Relaxed structures: Sn6Si3C

Hydrostatic pressure was applied to Sn6Si3C. The atoms and the lattice relaxed at each pressure.

Sn6Si3C (I-4m2), relaxed in SG4 (VASP):
{"group": "I-4m2", "cell": {"a": 4.061, "c": 30.936}, "sites": [["C", "2a", 0, 0, 0], ["Si", "2c", 0, 0.5, 0.25], ["Si", "4e", 0, 0, 0.2089], ["Sn", "4e", 0, 0, 0.4016], ["Sn", "4f", 0, 0.5, 0.0349], ["Sn", "4f", 0, 0.5, 0.6586]]}

Sn6Si3C (I-4m2), at 1 GPa, relaxed in r2SCAN (VASP):
{"group": "I-4m2", "cell": {"a": 4.105, "c": 30.528}, "sites": [["C", "2a", 0, 0, 0], ["Si", "2c", 0, 0.5, 0.25], ["Si", "4e", 0, 0, 0.2084], ["Sn", "4e", 0, 0, 0.4016], ["Sn", "4f", 0, 0.5, 0.0359], ["Sn", "4f", 0, 0.5, 0.6577]]}

Sn6Si3C (I-4m2), at 1 GPa, relaxed in PBEsol (VASP):
{"group": "I-4m2", "cell": {"a": 4.065, "c": 30.703}, "sites": [["C", "2a", 0, 0, 0], ["Si", "2c", 0, 0.5, 0.25], ["Si", "4e", 0, 0, 0.2086], ["Sn", "4e", 0, 0, 0.4017], ["Sn", "4f", 0, 0.5, 0.0353], ["Sn", "4f", 0, 0.5, 0.6581]]}

Sn6Si3C (I-4m2), at 1 GPa, relaxed in SG4 (VASP):
{"group": "I-4m2", "cell": {"a": 4.039, "c": 30.813}, "sites": [["C", "2a", 0, 0, 0], ["Si", "2c", 0, 0.5, 0.25], ["Si", "4e", 0, 0, 0.209], ["Sn", "4e", 0, 0, 0.4017], ["Sn", "4f", 0, 0.5, 0.0348], ["Sn", "4f", 0, 0.5, 0.6586]]}

Sn6Si3C (I-4m2), at 2 GPa, relaxed in r2SCAN (VASP):
{"group": "I-4m2", "cell": {"a": 4.086, "c": 30.385}, "sites": [["C", "2a", 0, 0, 0], ["Si", "2c", 0, 0.5, 0.25], ["Si", "4e", 0, 0, 0.2084], ["Sn", "4e", 0, 0, 0.4017], ["Sn", "4f", 0, 0.5, 0.0359], ["Sn", "4f", 0, 0.5, 0.6577]]}

Sn6Si3C (I-4m2), at 2 GPa, relaxed in PBEsol (VASP):
{"group": "I-4m2", "cell": {"a": 4.043, "c": 30.589}, "sites": [["C", "2a", 0, 0, 0], ["Si", "2c", 0, 0.5, 0.25], ["Si", "4e", 0, 0, 0.2086], ["Sn", "4e", 0, 0, 0.4017], ["Sn", "4f", 0, 0.5, 0.0352], ["Sn", "4f", 0, 0.5, 0.6581]]}

Sn6Si3C (I-4m2), at 2 GPa, relaxed in SG4 (VASP):
{"group": "I-4m2", "cell": {"a": 4.017, "c": 30.704}, "sites": [["C", "2a", 0, 0, 0], ["Si", "2c", 0, 0.5, 0.25], ["Si", "4e", 0, 0, 0.209], ["Sn", "4e", 0, 0, 0.4018], ["Sn", "4f", 0, 0.5, 0.0348], ["Sn", "4f", 0, 0.5, 0.6586]]}

Sn6Si3C (I-4m2), at 4 GPa, relaxed in r2SCAN (VASP):
{"group": "I-4m2", "cell": {"a": 4.051, "c": 30.116}, "sites": [["C", "2a", 0, 0, 0], ["Si", "2c", 0, 0.5, 0.25], ["Si", "4e", 0, 0, 0.2084], ["Sn", "4e", 0, 0, 0.4019], ["Sn", "4f", 0, 0.5, 0.0358], ["Sn", "4f", 0, 0.5, 0.6577]]}

Sn6Si3C (I-4m2), at 4 GPa, relaxed in PBEsol (VASP):
{"group": "I-4m2", "cell": {"a": 4.002, "c": 30.388}, "sites": [["C", "2a", 0, 0, 0], ["Si", "2c", 0, 0.5, 0.25], ["Si", "4e", 0, 0, 0.2087], ["Sn", "4e", 0, 0, 0.4019], ["Sn", "4f", 0, 0.5, 0.0351], ["Sn", "4f", 0, 0.5, 0.6581]]}

Sn6Si3C (I-4m2), at 4 GPa, relaxed in SG4 (VASP):
{"group": "I-4m2", "cell": {"a": 3.977, "c": 30.526}, "sites": [["C", "2a", 0, 0, 0], ["Si", "2c", 0, 0.5, 0.25], ["Si", "4e", 0, 0, 0.2091], ["Sn", "4e", 0, 0, 0.4019], ["Sn", "4f", 0, 0.5, 0.0347], ["Sn", "4f", 0, 0.5, 0.6586]]}
